Relaxed structures: SnS2

Films of SnS2 with (001) faces were cut to different thicknesses. Each has the bulk's composition, and bare surfaces. The in-plane lattice was held at the bulk's, and all atoms relaxed.

The (001) surface of SnS2 (Fd-3m), 5.3 Å film, relaxed in r2SCAN (VASP):
12
Lattice="7.3777 0 0 0 7.3777 0 0 0 15.7022" pbc="T T F"
S 0 1.698 6.431
S 3.689 1.743 6.369
S 3.689 5.634 6.369
S 0 5.68 6.431
Sn 2.006 0 6.786
Sn 5.372 0 6.786
Sn 0 2.006 8.916
Sn 0 5.372 8.916
S 1.698 0 9.271
S 5.68 0 9.271
S 1.743 3.689 9.333
S 5.634 3.689 9.333

The (001) surface of SnS2 (Fd-3m), 7.9 Å film, relaxed in r2SCAN (VASP):
18
Lattice="7.3777 0 0 0 7.3777 0 0 0 18.3364" pbc="T T F"
S 3.689 1.731 6.324
S 3.689 5.646 6.324
S 0 1.704 6.579
S 0 5.673 6.579
Sn 1.993 0 6.778
Sn 5.385 0 6.778
S 1.806 3.689 9.059
S 5.572 3.689 9.059
Sn 0 1.844 9.168
Sn 0 5.533 9.168
S 1.806 0 9.278
S 5.572 0 9.278
Sn 1.993 3.689 11.558
Sn 5.385 3.689 11.558
S 0 1.984 11.757
S 0 5.393 11.757
S 3.689 1.958 12.012
S 3.689 5.42 12.012

The (001) surface of SnS2 (Fd-3m), 10.5 Å film, relaxed in r2SCAN (VASP):
24
Lattice="7.3777 0 0 0 7.3777 0 0 0 20.9706" pbc="T T F"
S 3.689 1.732 6.33
S 3.689 5.645 6.33
S 0 1.712 6.586
S 0 5.666 6.586
Sn 1.992 0 6.778
Sn 5.386 0 6.778
Sn 0 1.862 9.174
S 1.799 3.689 9.195
S 5.579 3.689 9.195
Sn 0 5.516 9.174
S 1.794 0 9.267
S 5.584 0 9.267
S 3.689 1.895 11.704
S 3.689 5.483 11.704
S 0 1.89 11.776
Sn 1.827 3.689 11.796
Sn 5.551 3.689 11.796
S 0 5.488 11.776
Sn 3.689 1.697 14.193
Sn 3.689 5.681 14.193
S 1.977 3.689 14.385
S 5.401 3.689 14.385
S 1.956 0 14.641
S 5.421 0 14.641
